Relaxed structures: Ba2InGaO5

In Ba2InGaO5, one Ga atom in 4 was replaced by Zn or Cd. All runs used one cell of 36 atoms, in which the atoms and the lattice relaxed.

Zn substituting for Ga in Ba2InGaO5 (Ima2), 1 in 4, spin-polarized, relaxed in PBEsol:
36
Lattice="0 6.1082 5.9039 0 -6.1114 5.9072 7.7489 3.0557 -2.9536" pbc="T T T"
In 7.699 3.044 -0.01
O 5.474 2.576 0.11
O 3.874 -1.308 1.319
O 0.163 -1.495 1.444
O 7.586 -1.495 1.444
O 7.523 4.594 1.44
Ga 3.874 -0.405 2.935
Ga 3.874 5.71 2.872
In 7.7 6.118 2.933
Ba 1.858 2.992 2.961
Ba 5.891 2.992 2.961
O 5.486 6.582 2.975
O 2.246 0.428 3.08
O 5.503 0.428 3.08
O 3.874 -1.775 4.226
O 3.874 4.39 4.169
O 0.19 -1.551 4.408
O 7.559 -1.551 4.408
O 0.2 4.569 4.395
O 7.549 4.569 4.395
In 0.05 -3.067 5.897
Ga 3.874 -2.661 5.869
Ba 1.829 0.078 5.856
Ba 5.92 0.078 5.856
Zn 3.874 3.375 5.856
Ba 1.888 6.092 5.881
Ba 5.861 6.092 5.881
O 2.275 -3.535 6.017
O 2.14 2.65 5.95
O 5.608 2.65 5.95
O 3.874 -1.258 7.113
O 0.226 -1.517 7.348
In 0.049 0.007 8.84
Ba 1.848 3.038 8.779
Ba 5.901 3.038 8.779
O 2.262 0.471 8.883

Cd substituting for Ga in Ba2InGaO5 (Ima2), 1 in 4, spin-polarized, relaxed in PBEsol:
36
Lattice="0 6.1255 5.921 0 -6.1203 5.9156 7.9126 3.0601 -2.9578" pbc="T T T"
Ba 1.881 0.052 0.019
Ba 6.031 0.052 0.019
In 7.839 3.055 0.015
O 5.57 2.663 0.147
O 3.956 -1.038 1.212
O 0.098 -1.479 1.468
O 7.814 -1.479 1.468
O 7.676 4.598 1.46
Ga 3.956 5.688 2.786
Ga 3.956 -0.411 2.954
Ba 1.842 2.951 2.973
Ba 6.07 2.951 2.973
In 7.8 6.128 2.972
O 5.576 6.561 3.02
O 2.299 0.383 3.177
O 5.613 0.383 3.177
O 3.956 4.178 3.853
O 3.956 -1.935 4.076
O 0.125 -1.568 4.417
O 7.787 -1.568 4.417
O 0.234 4.574 4.447
O 7.678 4.574 4.447
Ga 3.956 -2.596 5.837
In 0.074 -3.066 5.931
Ba 1.804 0.088 5.873
Ba 6.109 0.088 5.873
Cd 3.956 3.324 5.856
O 2.343 -3.457 6.063
O 2.021 2.647 6.076
O 5.891 2.647 6.076
O 3.956 -1.044 6.913
O 0.236 -1.522 7.375
Ba 1.832 3.029 8.829
Ba 6.081 3.029 8.829
In 0.112 0.008 8.888
O 2.337 0.441 8.935
